Computed properties of KNaCu2TeSe (C2/m)

KNaCu2TeSe was modelled from KNaCu2Te2 (P-3m1) by replacing 50% of the Te by Se in an ordered pattern.

How was it computed?
Our DFT code relaxed the cell in HSE06, with our DFT code's soft PAW datasets, plane waves to 420 eV, Gaussian smearing of 0.02 eV, and energies, forces and stresses corrected to twice the k-points along each axis by r2SCAN's change. A copy was also relaxed with r2SCAN (our DFT code).

Computing times, on virtual CPUs of a shared AMD EPYC server
Method | k-points | One run
HSE06 (our DFT code) | 4×4×4 | 95 s on 4 CPUs
r2SCAN (our DFT code) | 6×6×6 | 2.8 min on 2 CPUs
HLE17 (VASP) | 6×6×6 | not given
r2SCAN+D3(BJ) (our DFT code) | 6×6×6 | 56 s on 2 CPUs
DD-r2SCANH (our DFT code) | 4×4×4 | 71 s on 6 CPUs
One run is the wall time to compute the 12-atom cell from scratch, at fixed geometry with those k-points, plus any analysis of its bands, orbitals and charges, which differs between methods. One run of DD-r2SCANH (our DFT code) leaves out the run for its permittivity. Semilocal runs correct the energies, forces and stresses of HSE06 (our DFT code) for a coarse k-mesh, and a single run's time leaves them out.

Spin-orbit coupling is left out of the properties listed below, though the crystal holds Te. The HSE06 k-mesh is coarse, which can put its gap about 0.05 eV off.

What does the calculation predict?
Property | Method and value
Band gap (eV) | HSE06 gives 1.31, r2SCAN gives 0.72
Formation energy (eV/atom) | HSE06 gives −0.752, r2SCAN gives −0.703
Volume per atom (Å³) | HSE06 gives 24.55, r2SCAN gives 24.03

In HSE06 the gap is direct in this ordered cell. LDA in the program GPAW disagrees on the band gap, giving 0.14 eV. Local-orbital WC in the program GPAW disagrees on the band gap, giving 0.16 eV.

What is known of its stability?
At 0 K, HSE06 finds no imaginary vibration at the zone centre. Its HSE06 energy of mixing from KNaCu2Te2 and KNaCu2Se2 in the P-3m1 structure is +9 meV/atom.

Where are the atoms?
The crystal is monoclinic (C2/m). Its primitive cell in POSCAR format:
KNaCu2TeSe
1.0
-4.3113 0 0
0 7.4718 -0.0072
2.1557 -3.727 -9.1415
Na K Cu Se Te
2 2 4 2 2
Direct
0.75 0.75 0.5
0.25 0.25 0.5
0.001 0.9902 0.0021
0.499 0.5098 0.9979
0.8616 0.2116 0.7232
0.3595 0.6799 0.719
0.1405 0.8201 0.281
0.6384 0.2884 0.2768
0.6356 0.9657 0.2713
0.8644 0.5343 0.7287
0.135 0.4682 0.2699
0.365 0.0318 0.7301